Relaxed structures: NbMo4Pt2Cu

In NbMo4Pt2Cu, every Cu atom was replaced by Al, Ru or Rh. Each began in the structure of NbMo4Pt2Cu, and the atoms and the lattice relaxed within its symmetry.

NbMo4Pt2Cu (P-4m2), relaxed in SOGGA11 (VASP):
{"group": "P-4m2", "cell": {"a": 4.937, "c": 5.071}, "sites": [["Cu", "1d", 0, 0, 0.5], ["Mo", "4k", 0.2455, 0.5, 0.7447], ["Nb", "1a", 0, 0, 0], ["Pt", "2g", 0, 0.5, 0.2635]]}

NbMo4Pt2Cu (P-4m2), relaxed in r2SCAN+SOC (our DFT code):
{"group": "P-4m2", "cell": {"a": 4.942, "c": 5.028}, "sites": [["Cu", "1d", 0, 0, 0.5], ["Mo", "4k", 0.2471, 0.5, 0.7451], ["Nb", "1a", 0, 0, 0], ["Pt", "2g", 0, 0.5, 0.265]]}

NbMo4Pt2Cu (P-4m2), relaxed in HISS (our DFT code):
{"group": "P-4m2", "cell": {"a": 4.901, "c": 5.008}, "sites": [["Cu", "1d", 0, 0, 0.5], ["Mo", "4k", 0.2486, 0.5, 0.7446], ["Nb", "1a", 0, 0, 0], ["Pt", "2g", 0, 0.5, 0.2674]]}

NbMo4Pt2Al (P-4m2), relaxed in PBEsol (our DFT code):
{"group": "P-4m2", "cell": {"a": 4.929, "c": 5.079}, "sites": [["Al", "1d", 0, 0, 0.5], ["Mo", "4k", 0.2463, 0.5, 0.7575], ["Nb", "1a", 0, 0, 0], ["Pt", "2g", 0, 0.5, 0.2721]]}

NbMo4Pt2Al (P-4m2), relaxed in SOGGA11 (VASP):
{"group": "P-4m2", "cell": {"a": 4.938, "c": 5.148}, "sites": [["Al", "1d", 0, 0, 0.5], ["Mo", "4k", 0.2439, 0.5, 0.7609], ["Nb", "1a", 0, 0, 0], ["Pt", "2g", 0, 0.5, 0.2758]]}

NbMo4Pt2Al (P-4m2), relaxed in r2SCAN+SOC (our DFT code):
{"group": "P-4m2", "cell": {"a": 4.949, "c": 5.118}, "sites": [["Al", "1d", 0, 0, 0.5], ["Mo", "4k", 0.2464, 0.5, 0.7574], ["Nb", "1a", 0, 0, 0], ["Pt", "2g", 0, 0.5, 0.2736]]}

NbMo4Pt2Al (P-4m2), relaxed in HSE06 (our DFT code):
{"group": "P-4m2", "cell": {"a": 4.917, "c": 5.114}, "sites": [["Al", "1d", 0, 0, 0.5], ["Mo", "4k", 0.245, 0.5, 0.7603], ["Nb", "1a", 0, 0, 0], ["Pt", "2g", 0, 0.5, 0.2748]]}

NbMo4Pt2Al (P-4m2), relaxed in HISS (our DFT code):
{"group": "P-4m2", "cell": {"a": 4.901, "c": 5.103}, "sites": [["Al", "1d", 0, 0, 0.5], ["Mo", "4k", 0.2451, 0.5, 0.7599], ["Nb", "1a", 0, 0, 0], ["Pt", "2g", 0, 0.5, 0.2754]]}

NbMo4Pt2Ru (P-4m2), relaxed in PBEsol (our DFT code):
{"group": "P-4m2", "cell": {"a": 4.971, "c": 4.951}, "sites": [["Mo", "4k", 0.2515, 0.5, 0.7256], ["Nb", "1a", 0, 0, 0], ["Pt", "2g", 0, 0.5, 0.2374], ["Ru", "1d", 0, 0, 0.5]]}

NbMo4Pt2Ru (P-4m2), relaxed in SOGGA11 (VASP):
{"group": "P-4m2", "cell": {"a": 5.012, "c": 4.982}, "sites": [["Mo", "4k", 0.2538, 0.5, 0.7066], ["Nb", "1a", 0, 0, 0], ["Pt", "2g", 0, 0.5, 0.2193], ["Ru", "1d", 0, 0, 0.5]]}

NbMo4Pt2Ru (P-4m2), relaxed in r2SCAN+SOC (our DFT code):
{"group": "P-4m2", "cell": {"a": 5.007, "c": 4.974}, "sites": [["Mo", "4k", 0.2528, 0.5, 0.7171], ["Nb", "1a", 0, 0, 0], ["Pt", "2g", 0, 0.5, 0.2292], ["Ru", "1d", 0, 0, 0.5]]}

NbMo4Pt2Ru (P-4m2), relaxed in HSE06 (our DFT code):
{"group": "P-4m2", "cell": {"a": 4.994, "c": 4.95}, "sites": [["Mo", "4k", 0.2547, 0.5, 0.7066], ["Nb", "1a", 0, 0, 0], ["Pt", "2g", 0, 0.5, 0.2208], ["Ru", "1d", 0, 0, 0.5]]}

NbMo4Pt2Ru (P-4m2), relaxed in HISS (our DFT code):
{"group": "P-4m2", "cell": {"a": 4.985, "c": 4.939}, "sites": [["Mo", "4k", 0.2562, 0.5, 0.7031], ["Nb", "1a", 0, 0, 0], ["Pt", "2g", 0, 0.5, 0.2174], ["Ru", "1d", 0, 0, 0.5]]}

NbMo4Pt2Rh (P-4m2), relaxed in PBEsol (our DFT code):
{"group": "P-4m2", "cell": {"a": 4.965, "c": 4.971}, "sites": [["Mo", "4k", 0.2527, 0.5, 0.7284], ["Nb", "1a", 0, 0, 0], ["Pt", "2g", 0, 0.5, 0.241], ["Rh", "1d", 0, 0, 0.5]]}

NbMo4Pt2Rh (P-4m2), relaxed in SOGGA11 (VASP):
{"group": "P-4m2", "cell": {"a": 5.02, "c": 4.997}, "sites": [["Mo", "4k", 0.2578, 0.5, 0.7035], ["Nb", "1a", 0, 0, 0], ["Pt", "2g", 0, 0.5, 0.2149], ["Rh", "1d", 0, 0, 0.5]]}

NbMo4Pt2Rh (P-4m2), relaxed in r2SCAN+SOC (our DFT code):
{"group": "P-4m2", "cell": {"a": 5.011, "c": 4.988}, "sites": [["Mo", "4k", 0.2553, 0.5, 0.7131], ["Nb", "1a", 0, 0, 0], ["Pt", "2g", 0, 0.5, 0.2258], ["Rh", "1d", 0, 0, 0.5]]}

NbMo4Pt2Rh (P-4m2), relaxed in HSE06 (our DFT code):
{"group": "P-4m2", "cell": {"a": 4.995, "c": 4.97}, "sites": [["Mo", "4k", 0.2575, 0.5, 0.7047], ["Nb", "1a", 0, 0, 0], ["Pt", "2g", 0, 0.5, 0.218], ["Rh", "1d", 0, 0, 0.5]]}

NbMo4Pt2Rh (P-4m2), relaxed in HISS (our DFT code):
{"group": "P-4m2", "cell": {"a": 4.99, "c": 4.952}, "sites": [["Mo", "4k", 0.2593, 0.5, 0.7022], ["Nb", "1a", 0, 0, 0], ["Pt", "2g", 0, 0.5, 0.2159], ["Rh", "1d", 0, 0, 0.5]]}

NbMo4Pt2Al (P-4m2), held on the lattice of NbMo4Pt2Cu, relaxed in r2SCAN (our DFT code):
{"group": "P-4m2", "cell": {"a": 4.943, "c": 5.031}, "sites": [["Al", "1d", 0, 0, 0.5], ["Mo", "4k", 0.2469, 0.5, 0.7564], ["Nb", "1a", 0, 0, 0], ["Pt", "2g", 0, 0.5, 0.2724]]}

NbMo4Pt2Al (P-4m2), held on the lattice of NbMo4Pt2Cu, relaxed in PBEsol (our DFT code):
{"group": "P-4m2", "cell": {"a": 4.918, "c": 4.993}, "sites": [["Al", "1d", 0, 0, 0.5], ["Mo", "4k", 0.2471, 0.5, 0.7561], ["Nb", "1a", 0, 0, 0], ["Pt", "2g", 0, 0.5, 0.2704]]}

NbMo4Pt2Al (P-4m2), held on the lattice of NbMo4Pt2Cu, relaxed in SOGGA11 (VASP):
{"group": "P-4m2", "cell": {"a": 4.937, "c": 5.072}, "sites": [["Al", "1d", 0, 0, 0.5], ["Mo", "4k", 0.245, 0.5, 0.7594], ["Nb", "1a", 0, 0, 0], ["Pt", "2g", 0, 0.5, 0.2741]]}

NbMo4Pt2Al (P-4m2), held on the lattice of NbMo4Pt2Cu, relaxed in r2SCAN+SOC (our DFT code):
{"group": "P-4m2", "cell": {"a": 4.942, "c": 5.028}, "sites": [["Al", "1d", 0, 0, 0.5], ["Mo", "4k", 0.2471, 0.5, 0.7561], ["Nb", "1a", 0, 0, 0], ["Pt", "2g", 0, 0.5, 0.2718]]}

NbMo4Pt2Al (P-4m2), held on the lattice of NbMo4Pt2Cu, relaxed in HSE06 (our DFT code):
{"group": "P-4m2", "cell": {"a": 4.916, "c": 5.02}, "sites": [["Al", "1d", 0, 0, 0.5], ["Mo", "4k", 0.2461, 0.5, 0.7582], ["Nb", "1a", 0, 0, 0], ["Pt", "2g", 0, 0.5, 0.2727]]}

NbMo4Pt2Al (P-4m2), held on the lattice of NbMo4Pt2Cu, relaxed in HISS (our DFT code):
{"group": "P-4m2", "cell": {"a": 4.902, "c": 5.008}, "sites": [["Al", "1d", 0, 0, 0.5], ["Mo", "4k", 0.2463, 0.5, 0.7575], ["Nb", "1a", 0, 0, 0], ["Pt", "2g", 0, 0.5, 0.2732]]}
